Na2BaPb2Te4 (C2/m)

This crystal was derived from Cs2BaSn2Te4 (C2/m) by replacing Sn by Pb, then replacing Cs by Na.

Structure relaxed by PBEsol in the program VASP. Also run on that structure: the hybrid HSE06 (VASP) and r2SCAN (GPAW). Relaxed separately: the machine-learned potential PET-OMat-S.

Computing times, on virtual CPUs of a shared Intel Xeon server
Method | k-points | One run
PBEsol (VASP) | 7×4×7 | not given
r2SCAN (GPAW) | 7×4×7 | 20 min on 8 CPUs
HSE06 (VASP) | 4×2×4 | not given
PET-OMat-S | n/a | under 1 s on 1 CPU
One run is the wall time to compute the 9-atom cell from scratch, at fixed geometry with those k-points, plus any analysis of its bands, orbitals and charges, which differs between methods.

A machine-learned potential finds that this structure, once disturbed, distorts and gains at least 35 meV per atom. Spin-orbit coupling is left out of the properties listed below, though the crystal holds Pb and Te.

Monoclinic, C2/m (No. 12), with a = 18.571 Å, b = 4.530 Å, c = 8.353 Å, β = 114.6°
Pb 4i (0.7025, 0, 0.070)
Te 4i (0.1947, 0, 0.301), 4i (0.4504, 0, 0.249)
Na 4i (0.1040, 0, 0.549)
Ba 2a (0, 0, 0)

Ba has 6 Te at 3.44 to 3.45 Å.

Band gap (eV): PBEsol gives 0.64, HSE06 gives 1.14, r2SCAN gives 0.91
Formation energy (eV/atom): PBEsol gives −0.741, PET-OMat-S gives −0.793
Volume per atom (Å³): PBEsol gives 35.50, PET-OMat-S gives 39.88

In PBEsol the gap is direct; the valence edge is mainly Te p.

At 0 K, PET-OMat-S finds almost no stiffness against one strain.